Zr3PtS4Se4 (P3m1)

This crystal was built from PtSSe (P3m1) by replacing 75% of the Pt by Zr in an ordered pattern.

How was it computed?
Our DFT code relaxed the cell in r2SCAN+D3(BJ), with our DFT code's soft PAW datasets, plane waves to 500 eV, Gaussian smearing of 0.1 eV. A copy was also relaxed with the hybrid HSE06+D3(BJ) (our DFT code) and rVV10 (our DFT code).

Computing times, on virtual CPUs of a shared AMD EPYC server
Method | k-points | One run
r2SCAN+D3(BJ) (our DFT code) | 6×5×5 | 2.2 min on 1 CPU
rVV10 (our DFT code) | 6×5×5 | 85 s on 1 CPU
revTPSS (VASP) | 6×5×5 | not given
HSE06+D3(BJ) (our DFT code) | 3×2×2 | 93 s on 1 CPU
One run is the wall time to compute the 12-atom cell from scratch, at fixed geometry with those k-points, plus any analysis of its bands, orbitals and charges, which differs between methods. Semilocal runs correct the energies, forces and stresses of HSE06+D3(BJ) (our DFT code) for a coarse k-mesh, and a single run's time leaves them out.

Spin-orbit coupling is left out of the properties listed below, though the crystal holds Pt. The formation energy's elemental references include the S8 molecule. HSE06+D3(BJ) (our DFT code): In tests on layered crystals, this functional made a layer's own lattice about 1% too small, and put the layers about 3% too close. The HSE06+D3(BJ) k-mesh is coarse, which can put its gap about 0.05 eV off.

Where are the atoms?
Trigonal, P3m1 (No. 156), with a = 7.326 Å, c = 5.982 Å
S 1a (0, 0, 0.751), 3d (0.5100, 0.0199, 0.770)
Se 3d (0.3443, 0.1722, 0.265), 1b (1/3, 2/3, 0.265)
Zr 3d (0.1678, 0.3357, 0.987)
Pt 1c (2/3, 1/3, 0.015)

What does the calculation predict?
Property | r2SCAN+D3(BJ) | HSE06+D3(BJ) | rVV10
Band gap (eV) | 0.76 | 1.05 | 0.51
Formation energy (eV/atom) | −1.334 | −1.322 | −1.163
Volume per atom (Å³) | 23.17 | 21.65 | 23.68
Harmonic-mean electron mass (m_e) | 0.547 | 0.457 | 0.518
Harmonic-mean hole mass (m_e) | 0.52 | 0.55 | 0.53

In r2SCAN+D3(BJ) the gap is indirect; the valence edge is mainly Se p and S p; the conduction edge is mainly Zr d, Pt d and Se p. The tight-binding model GFN1-xTB has no result, as it relaxes the crystal to another structure.

What is known of its stability?
At 0 K, r2SCAN+D3(BJ) finds it unstable, with imaginary vibration at the zone centre (down to 53i cm⁻¹).